WCrO6 (Fm-3m)

WCrO6 was modelled from WMoO6 (Fm-3m; itself made from WO3 by substitution) by replacing Mo by Cr.

Method
We optimised the atoms and lattice with plane-wave PBE in VASP, keeping the symmetry. For comparison we relaxed it with the machine-learned potential CHGNet 0.3.0.

Computing times, on virtual CPUs of a shared server
Method | k-points | One run
PBE (VASP) | 9×9×9 | 1.8 min on 1 CPU
CHGNet 0.3.0 | n/a | under 1 s on 1 CPU
One run is the wall time to compute the 8-atom cell from scratch, at fixed geometry with those k-points, plus any analysis of its bands, orbitals and charges, which differs between methods.

A machine-learned potential finds that this structure, once disturbed, distorts and gains at least 39 meV per atom. The properties listed below are for a state without spin. Of similar compositions that were left so, about one in seven turned out to have a magnetic state that lies lower, so the missing moment may come from the set-up.

Structure
The crystal is cubic (Fm-3m). Its primitive cell in extended XYZ format, in Å:
8
Lattice="4.3028 1.5213 -2.6349 4.3028 1.5213 2.6349 4.3028 -3.0425 0" pbc="T T T"
O 5.351 -1.561 0
O 5.351 0.78 1.352
O 5.351 0.78 -1.352
O 7.558 1.561 0
O 7.558 -0.78 -1.352
O 7.558 -0.78 1.352
Cr 0 0 0
W 6.454 0 0

Cr has 6 O at 1.81 Å; W has 6 O at 1.91 Å.

Stability
At 0 K, CHGNet 0.3.0 finds it unstable, with imaginary vibration at the zone centre (down to 158i cm⁻¹).

Properties
Method | Formation energy (eV/atom) | Volume per atom (Å³) | Bulk modulus (GPa)
PBE | −1.671 | 12.94 | n/a
CHGNet 0.3.0 | n/a | 13.18 | 180

It has no band gap in PBE.